Relaxed structures: Pb3O4

In Pb3O4, one Pb atom in 12 (site 2 of 2) was replaced by Be, Er or Lu. All runs used one cell of 28 atoms, in which the atoms and the lattice relaxed.

Pb3O4 (Pbam), relaxed in AM05 (VASP):
{"group": "Pbam", "cell": {"a": 6.805, "b": 10.014, "c": 3.445}, "sites": [["O", "4g", 0.1512, 0.1922, 0], ["O", "4h", 0.1634, 0.9096, 0.5], ["Pb", "2a", 0, 0, 0], ["Pb", "4h", 0.0115, 0.6926, 0.5]]}

Pb3O4 (Pbam), relaxed in vdW-DF3-opt1 (Quantum ESPRESSO):
{"group": "Pbam", "cell": {"a": 6.719, "b": 9.958, "c": 3.463}, "sites": [["O", "4g", 0.1473, 0.195, 0], ["O", "4h", 0.1709, 0.9131, 0.5], ["Pb", "2a", 0, 0, 0], ["Pb", "4h", 0.0278, 0.6879, 0.5]]}

Pb3O4 (Pbam), relaxed in PBE0 (our DFT code):
{"group": "Pbam", "cell": {"a": 7.117, "b": 9.943, "c": 3.437}, "sites": [["O", "4g", 0.1536, 0.1853, 0], ["O", "4h", 0.1458, 0.9049, 0.5], ["Pb", "2a", 0, 0, 0], ["Pb", "4h", 0.0298, 0.3077, 0.5]]}

Be substituting for Pb (site 2 of 2) in Pb3O4 (Pbam), 1 in 12, relaxed in r2SCAN (our DFT code) (doubtful):
28
Lattice="0 0 6.8344 6.8631 0.0493 3.4172 0.0725 10.0785 0" pbc="T T T"
Be 0.078 1.964 1.709
Pb 3.054 2.155 1.709
O 2.376 4.329 1.709
Pb 0.107 6.879 1.709
O 1.171 9.182 1.709
O 0.792 1.976 3.098
O 4.504 3.22 3.366
Pb 3.514 5.152 3.423
O 2.523 7.076 3.414
O 5.969 8.162 3.398
Pb 0.093 10.015 3.451
O 5.748 0.954 5.126
Pb 3.58 2.104 5.126
O 2.436 4.263 5.126
O 4.645 6.064 5.126
Pb 0.09 6.878 5.126
Pb 3.558 8.247 5.126
O 1.256 9.219 5.126
Pb 3.514 5.152 6.829
O 2.523 7.076 6.837
Pb 0.093 10.015 6.801
O 4.504 3.22 6.886
O 5.969 8.162 6.854
O 0.792 1.976 7.154
O 5.809 0.917 8.543
Pb 6.553 3.124 8.543
O 4.663 6.033 8.543
Pb 3.531 8.258 8.543

Be substituting for Pb (site 2 of 2) in Pb3O4 (Pbam), 1 in 12, relaxed in PBEsol (our DFT code):
28
Lattice="0 0 6.8273 6.7438 0.0378 3.4136 0.0544 10.0774 0" pbc="T T T"
Be 0.053 1.981 1.707
Pb 2.995 2.127 1.707
O 2.28 4.32 1.707
Pb 0.185 6.901 1.707
O 1.157 9.194 1.707
O 0.78 1.991 3.099
O 4.419 3.203 3.37
Pb 3.43 5.136 3.417
O 2.437 7.069 3.41
O 5.824 8.15 3.394
Pb 0.065 10.021 3.447
O 5.611 0.944 5.12
Pb 3.455 2.095 5.12
O 2.32 4.253 5.12
O 4.563 6.037 5.12
Pb 0.172 6.901 5.12
Pb 3.561 8.223 5.12
O 1.238 9.219 5.12
Pb 3.43 5.136 6.824
O 2.437 7.069 6.831
O 5.824 8.15 6.847
Pb 0.065 10.021 6.793
O 4.419 3.203 6.871
O 0.78 1.991 7.142
O 5.665 0.904 8.534
Pb 6.433 3.133 8.534
O 4.592 6.01 8.534
Pb 3.549 8.232 8.534

Be substituting for Pb (site 2 of 2) in Pb3O4 (Pbam), 1 in 12, relaxed in vdW-DF3-opt1 (Quantum ESPRESSO):
28
Lattice="0 0 6.8641 6.6894 0.0277 3.4321 0.0391 10.0558 0" pbc="T T T"
Be 0.012 2.016 1.716
Pb 2.953 2.075 1.716
O 2.208 4.306 1.716
Pb 0.233 6.843 1.716
O 1.171 9.2 1.716
O 0.757 2.022 3.105
O 4.367 3.166 3.401
Pb 3.383 5.109 3.434
O 2.398 7.061 3.428
O 5.763 8.109 3.415
Pb 0.054 10.007 3.466
O 5.538 0.937 5.148
Pb 3.369 2.049 5.148
O 2.231 4.247 5.148
O 4.535 5.994 5.148
Pb 0.228 6.867 5.148
Pb 3.589 8.219 5.148
O 1.256 9.232 5.148
Pb 0.054 10.007 6.83
O 4.367 3.166 6.895
Pb 3.383 5.109 6.862
O 2.398 7.061 6.869
O 5.763 8.109 6.881
O 0.757 2.022 7.191
O 5.584 0.883 8.58
Pb 6.367 3.16 8.58
O 4.572 5.961 8.58
Pb 3.568 8.232 8.58

Be substituting for Pb (site 2 of 2) in Pb3O4 (Pbam), 1 in 12, relaxed in r2SCAN+rVV10 (our DFT code):
28
Lattice="0 0 6.8033 6.7608 0.0282 3.4017 0.0413 9.9552 0" pbc="T T T"
Be 0.051 1.994 1.701
Pb 3.016 2.063 1.701
O 2.289 4.244 1.701
Pb 0.13 6.76 1.701
O 1.15 9.087 1.701
O 0.777 1.99 3.088
O 4.418 3.146 3.368
Pb 3.425 5.065 3.406
O 2.451 6.995 3.399
O 5.852 8.026 3.386
Pb 0.063 9.903 3.434
O 5.639 0.934 5.102
Pb 3.466 2.023 5.102
O 2.321 4.19 5.102
O 4.558 5.957 5.102
Pb 0.127 6.778 5.102
Pb 3.535 8.157 5.102
O 1.231 9.116 5.102
O 4.418 3.146 6.837
Pb 3.425 5.065 6.799
O 2.451 6.995 6.806
O 5.852 8.026 6.819
Pb 0.063 9.903 6.771
O 0.777 1.99 7.117
O 5.701 0.894 8.504
Pb 6.469 3.12 8.504
O 4.581 5.931 8.504
Pb 3.51 8.168 8.504

Be substituting for Pb (site 2 of 2) in Pb3O4 (Pbam), 1 in 12, relaxed in PBE0 (our DFT code):
28
Lattice="0 0 6.8115 6.9582 0.0814 3.4057 0.1203 10.1315 0" pbc="T T T"
Be 0.113 1.91 1.703
Pb 3.095 2.247 1.703
O 2.488 4.403 1.703
Pb 3.526 8.315 1.703
O 1.199 9.216 1.703
O 0.804 1.931 3.092
O 4.586 3.286 3.336
Pb 3.617 5.214 3.414
O 2.615 7.107 3.403
O 6.102 8.259 3.383
Pb 0.142 10.054 3.443
O 5.86 0.963 5.109
Pb 3.708 2.175 5.109
O 2.583 4.321 5.109
O 4.736 6.13 5.109
Pb 7.032 7.021 5.109
Pb 3.573 8.294 5.109
O 1.295 9.28 5.109
Pb 3.617 5.214 6.804
O 2.615 7.107 6.815
O 6.102 8.259 6.834
Pb 0.142 10.054 6.775
O 4.586 3.286 6.882
O 0.804 1.931 7.125
O 5.918 0.933 8.514
Pb 6.623 3.115 8.514
O 4.749 6.091 8.514
Pb 6.986 6.996 8.514

Be substituting for Pb (site 2 of 2) in Pb3O4 (Pbam), 1 in 12, relaxed in HSE06 (our DFT code):
28
Lattice="0 0 6.8135 6.9718 0.0834 3.4068 0.1233 10.142 0" pbc="T T T"
Be 0.118 1.907 1.703
Pb 3.103 2.256 1.703
O 2.497 4.411 1.703
Pb 3.528 8.322 1.703
O 1.201 9.222 1.703
O 0.808 1.93 3.094
O 4.597 3.293 3.334
Pb 3.627 5.221 3.415
O 2.622 7.114 3.404
O 6.116 8.272 3.384
Pb 0.146 10.063 3.444
O 5.876 0.966 5.11
Pb 3.723 2.182 5.11
O 2.597 4.326 5.11
O 4.746 6.139 5.11
Pb 7.042 7.034 5.11
Pb 3.575 8.301 5.11
O 1.298 9.288 5.11
Pb 3.627 5.221 6.806
O 2.622 7.114 6.816
O 6.116 8.272 6.837
Pb 0.146 10.063 6.777
O 4.597 3.293 6.886
O 0.808 1.93 7.127
O 5.932 0.935 8.517
Pb 6.636 3.115 8.517
O 4.758 6.101 8.517
Pb 6.994 7.007 8.517

Lu substituting for Pb (site 2 of 2) in Pb3O4 (Pbam), 1 in 12, relaxed in r2SCAN (our DFT code):
28
Lattice="0 0 6.9557 6.5999 -0.0513 3.4778 -0.0829 10.1517 0" pbc="T T T"
Pb 2.667 1.722 1.739
O 1.903 4.095 1.739
O 1.29 9.624 1.739
O 0.965 1.97 3.312
Pb 3.208 5.029 3.475
O 2.242 7.051 3.484
Pb -0.059 10.132 3.479
O 5.66 8.113 3.565
O 4.657 3.24 3.754
O 5.5 0.838 5.217
Pb 3.251 1.998 5.217
Lu 6.344 2.947 5.217
O 2.174 4.143 5.217
O 4.315 5.998 5.217
Pb 6.51 6.775 5.217
Pb 0.127 7.024 5.217
Pb 3.36 8.218 5.217
O 1.04 9.256 5.217
O 4.657 3.24 6.68
O 2.242 7.051 6.949
O 5.66 8.113 6.869
Pb 3.208 5.029 6.959
Pb -0.059 10.132 6.954
O 0.965 1.97 7.121
O 5.556 0.824 8.695
Pb 6.17 3.075 8.695
O 4.324 5.795 8.695
Pb 3.279 8.157 8.695

Lu substituting for Pb (site 2 of 2) in Pb3O4 (Pbam), 1 in 12, relaxed in PBEsol (our DFT code):
28
Lattice="0 0 6.9547 6.4606 -0.0577 3.4774 -0.0908 10.1675 0" pbc="T T T"
Pb 2.67 1.739 1.739
O 1.799 4.128 1.739
Pb 0.01 6.852 1.739
O 1.306 9.666 1.739
O 0.949 1.993 3.332
Pb 3.126 5.026 3.476
O 2.171 7.051 3.479
Pb -0.066 10.155 3.482
O 5.508 8.128 3.562
O 4.513 3.216 3.742
O 5.354 0.828 5.216
Pb 3.062 1.984 5.216
Lu 6.178 2.931 5.216
O 2.043 4.162 5.216
O 4.26 5.955 5.216
Pb 0.169 7.039 5.216
Pb 3.367 8.217 5.216
O 1.061 9.309 5.216
O 4.513 3.216 6.69
O 5.508 8.128 6.87
Pb 3.126 5.026 6.956
O 2.171 7.051 6.953
Pb -0.066 10.155 6.95
O 0.949 1.993 7.1
O 5.374 0.795 8.693
Pb 6.02 3.088 8.693
O 4.269 5.773 8.693
Pb 3.279 8.158 8.693

Lu substituting for Pb (site 2 of 2) in Pb3O4 (Pbam), 1 in 12, relaxed in AM05 (VASP):
28
Lattice="0 0 6.9549 6.4551 -0.0536 3.4774 -0.084 10.2288 0" pbc="T T T"
Pb 2.665 1.75 1.739
O 1.818 4.149 1.739
Pb 0.031 6.919 1.739
O 1.319 9.731 1.739
O 0.951 2.016 3.338
Pb 3.128 5.054 3.476
O 2.159 7.081 3.483
Pb -0.057 10.22 3.478
O 5.491 8.186 3.562
O 4.502 3.238 3.735
O 5.342 0.846 5.216
Pb 3.05 2.022 5.216
Lu 6.168 2.947 5.216
O 2.028 4.187 5.216
O 4.271 5.984 5.216
Pb 0.192 7.111 5.216
Pb 3.385 8.235 5.216
O 1.075 9.367 5.216
O 4.502 3.238 6.697
O 2.159 7.081 6.949
O 5.491 8.186 6.87
Pb 3.128 5.054 6.957
Pb -0.057 10.22 6.954
O 0.951 2.016 7.094
O 5.362 0.803 8.694
Pb 6.024 3.084 8.694
O 4.27 5.843 8.694
Pb 3.309 8.166 8.694

Lu substituting for Pb (site 2 of 2) in Pb3O4 (Pbam), 1 in 12, relaxed in r2SCAN+rVV10 (our DFT code):
28
Lattice="0 0 6.93 6.5193 -0.0566 3.465 -0.0906 10.062 0" pbc="T T T"
Pb 2.67 1.714 1.732
O 1.854 4.077 1.732
Pb -0.037 6.751 1.732
O 1.273 9.53 1.732
O 0.954 1.966 3.312
Pb 3.158 4.986 3.463
O 2.211 7.006 3.465
O 5.581 8.014 3.548
Pb -0.07 10.039 3.47
O 4.564 3.19 3.731
O 5.415 0.815 5.197
Pb 3.141 1.946 5.197
Lu 6.244 2.922 5.197
O 2.105 4.107 5.197
O 4.271 5.924 5.197
Pb 0.146 6.926 5.197
Pb 3.354 8.167 5.197
O 1.041 9.185 5.197
O 4.564 3.19 6.664
O 5.581 8.014 6.847
Pb 3.158 4.986 6.932
O 2.211 7.006 6.93
Pb -0.07 10.039 6.925
O 0.954 1.966 7.083
O 5.458 0.807 8.662
Pb 6.09 3.072 8.662
O 4.287 5.74 8.662
Pb 3.282 8.111 8.662

Lu substituting for Pb (site 2 of 2) in Pb3O4 (Pbam), 1 in 12, relaxed in HSE06 (our DFT code):
28
Lattice="0 0 6.9244 6.7047 -0.0588 3.4622 -0.0955 10.1743 0" pbc="T T T"
Pb 2.658 1.714 1.731
O 1.96 4.059 1.731
Pb 3.23 8.158 1.731
O 1.255 9.625 1.731
O 0.978 1.907 3.289
Pb 3.253 5.044 3.457
O 2.248 7.057 3.48
O 5.759 8.183 3.543
Pb -0.065 10.16 3.46
O 4.802 3.245 3.738
O 5.623 0.814 5.193
Pb 3.426 2.03 5.193
Lu 6.477 2.942 5.193
O 2.294 4.135 5.193
O 4.35 6.052 5.193
Pb 6.516 6.821 5.193
Pb 0.082 7.09 5.193
Pb 3.325 8.217 5.193
O 1.008 9.277 5.193
O 4.802 3.245 6.648
O 5.759 8.183 6.844
Pb 3.253 5.044 6.93
O 2.248 7.057 6.906
Pb -0.065 10.16 6.927
O 0.978 1.907 7.098
O 5.693 0.813 8.656
Pb 6.247 3.041 8.656
O 4.338 5.814 8.656
